Relaxed structures: Zr4SiN5

Hydrostatic pressure was applied to Zr4SiN5. The atoms and the lattice relaxed at each pressure.

Zr4SiN5 (R-3m), relaxed in optPBE-vdW (VASP):
{"group": "R-3m", "cell": {"a": 3.129, "c": 40.617}, "sites": [["N", "3a", 0, 0, 0], ["N", "6c", 0, 0, 0.1913], ["N", "6c", 0, 0, 0.4007], ["Si", "3b", 0, 0, 0.5], ["Zr", "6c", 0, 0, 0.1001], ["Zr", "6c", 0, 0, 0.2989]]}

Zr4SiN5 (R-3m), at 2 GPa, relaxed in r2SCAN (VASP):
{"group": "R-3m", "cell": {"a": 3.098, "c": 40.304}, "sites": [["N", "3a", 0, 0, 0], ["N", "6c", 0, 0, 0.1909], ["N", "6c", 0, 0, 0.4008], ["Si", "3b", 0, 0, 0.5], ["Zr", "6c", 0, 0, 0.1004], ["Zr", "6c", 0, 0, 0.2988]]}

Zr4SiN5 (R-3m), at 2 GPa, relaxed in PBEsol (VASP):
{"group": "R-3m", "cell": {"a": 3.083, "c": 39.925}, "sites": [["N", "3a", 0, 0, 0], ["N", "6c", 0, 0, 0.1912], ["N", "6c", 0, 0, 0.4011], ["Si", "3b", 0, 0, 0.5], ["Zr", "6c", 0, 0, 0.1006], ["Zr", "6c", 0, 0, 0.2989]]}

Zr4SiN5 (R-3m), at 2 GPa, relaxed in optPBE-vdW (VASP):
{"group": "R-3m", "cell": {"a": 3.119, "c": 40.518}, "sites": [["N", "3a", 0, 0, 0], ["N", "6c", 0, 0, 0.1913], ["N", "6c", 0, 0, 0.4008], ["Si", "3b", 0, 0, 0.5], ["Zr", "6c", 0, 0, 0.1003], ["Zr", "6c", 0, 0, 0.2989]]}

Zr4SiN5 (R-3m), at 4 GPa, relaxed in r2SCAN (VASP):
{"group": "R-3m", "cell": {"a": 3.089, "c": 40.217}, "sites": [["N", "3a", 0, 0, 0], ["N", "6c", 0, 0, 0.1909], ["N", "6c", 0, 0, 0.4009], ["Si", "3b", 0, 0, 0.5], ["Zr", "6c", 0, 0, 0.1006], ["Zr", "6c", 0, 0, 0.2988]]}

Zr4SiN5 (R-3m), at 4 GPa, relaxed in PBEsol (VASP):
{"group": "R-3m", "cell": {"a": 3.075, "c": 39.838}, "sites": [["N", "3a", 0, 0, 0], ["N", "6c", 0, 0, 0.1912], ["N", "6c", 0, 0, 0.4012], ["Si", "3b", 0, 0, 0.5], ["Zr", "6c", 0, 0, 0.1007], ["Zr", "6c", 0, 0, 0.2989]]}

Zr4SiN5 (R-3m), at 4 GPa, relaxed in optPBE-vdW (VASP):
{"group": "R-3m", "cell": {"a": 3.109, "c": 40.428}, "sites": [["N", "3a", 0, 0, 0], ["N", "6c", 0, 0, 0.1912], ["N", "6c", 0, 0, 0.4009], ["Si", "3b", 0, 0, 0.5], ["Zr", "6c", 0, 0, 0.1004], ["Zr", "6c", 0, 0, 0.2989]]}

Zr4SiN5 (R-3m), at 6 GPa, relaxed in r2SCAN (VASP):
{"group": "R-3m", "cell": {"a": 3.08, "c": 40.145}, "sites": [["N", "3a", 0, 0, 0], ["N", "6c", 0, 0, 0.1908], ["N", "6c", 0, 0, 0.4009], ["Si", "3b", 0, 0, 0.5], ["Zr", "6c", 0, 0, 0.1007], ["Zr", "6c", 0, 0, 0.2989]]}

Zr4SiN5 (R-3m), at 6 GPa, relaxed in PBEsol (VASP):
{"group": "R-3m", "cell": {"a": 3.066, "c": 39.754}, "sites": [["N", "3a", 0, 0, 0], ["N", "6c", 0, 0, 0.1912], ["N", "6c", 0, 0, 0.4012], ["Si", "3b", 0, 0, 0.5], ["Zr", "6c", 0, 0, 0.1008], ["Zr", "6c", 0, 0, 0.2989]]}

Zr4SiN5 (R-3m), at 6 GPa, relaxed in optPBE-vdW (VASP):
{"group": "R-3m", "cell": {"a": 3.1, "c": 40.336}, "sites": [["N", "3a", 0, 0, 0], ["N", "6c", 0, 0, 0.1912], ["N", "6c", 0, 0, 0.4009], ["Si", "3b", 0, 0, 0.5], ["Zr", "6c", 0, 0, 0.1005], ["Zr", "6c", 0, 0, 0.2989]]}
